Relaxed structures: Ca2PdAu

In Ca2PdAu, every Pd atom was replaced by Ag or Pt. Each began in the structure of Ca2PdAu, and the atoms and the lattice relaxed within its symmetry.

Ca2PdAu (Fm-3m), relaxed in r2SCAN (VASP):
{"group": "Fm-3m", "cell": {"a": 7.13}, "sites": [["Au", "4b", 0, 0, 0.5], ["Ca", "8c", 0.25, 0.25, 0.25], ["Pd", "4a", 0, 0, 0]]}

Ca2PdAu (Fm-3m), relaxed in LDA (Quantum ESPRESSO):
{"group": "Fm-3m", "cell": {"a": 6.925}, "sites": [["Au", "4b", 0, 0, 0.5], ["Ca", "8c", 0.25, 0.25, 0.25], ["Pd", "4a", 0, 0, 0]]}

Ca2PdAu (Fm-3m), relaxed in OFR2 (VASP):
{"group": "Fm-3m", "cell": {"a": 7.062}, "sites": [["Au", "4b", 0, 0, 0.5], ["Ca", "8c", 0.25, 0.25, 0.25], ["Pd", "4a", 0, 0, 0]]}

Ca2PdAu (Fm-3m), relaxed in TPSS (VASP):
{"group": "Fm-3m", "cell": {"a": 7.139}, "sites": [["Au", "4b", 0, 0, 0.5], ["Ca", "8c", 0.25, 0.25, 0.25], ["Pd", "4a", 0, 0, 0]]}

Ca2PdAu (Fm-3m), relaxed in HSE06 (VASP):
{"group": "Fm-3m", "cell": {"a": 7.21}, "sites": [["Au", "4b", 0, 0, 0.5], ["Ca", "8c", 0.25, 0.25, 0.25], ["Pd", "4a", 0, 0, 0]]}

Ca2AgAu (Fm-3m), relaxed in TPSS (VASP):
{"group": "Fm-3m", "cell": {"a": 7.304}, "sites": [["Ag", "4a", 0, 0, 0], ["Au", "4b", 0, 0, 0.5], ["Ca", "8c", 0.25, 0.25, 0.25]]}

Ca2PtAu (Fm-3m), relaxed in LDA (Quantum ESPRESSO):
{"group": "Fm-3m", "cell": {"a": 6.892}, "sites": [["Au", "4b", 0, 0, 0.5], ["Ca", "8c", 0.25, 0.25, 0.25], ["Pt", "4a", 0, 0, 0]]}

Ca2PtAu (Fm-3m), relaxed in OFR2 (VASP):
{"group": "Fm-3m", "cell": {"a": 7.017}, "sites": [["Au", "4b", 0, 0, 0.5], ["Ca", "8c", 0.25, 0.25, 0.25], ["Pt", "4a", 0, 0, 0]]}

Ca2PtAu (Fm-3m), relaxed in TPSS (VASP):
{"group": "Fm-3m", "cell": {"a": 7.093}, "sites": [["Au", "4b", 0, 0, 0.5], ["Ca", "8c", 0.25, 0.25, 0.25], ["Pt", "4a", 0, 0, 0]]}

Ca2PtAu (Fm-3m), relaxed in HSE06 (VASP):
{"group": "Fm-3m", "cell": {"a": 7.146}, "sites": [["Au", "4b", 0, 0, 0.5], ["Ca", "8c", 0.25, 0.25, 0.25], ["Pt", "4a", 0, 0, 0]]}
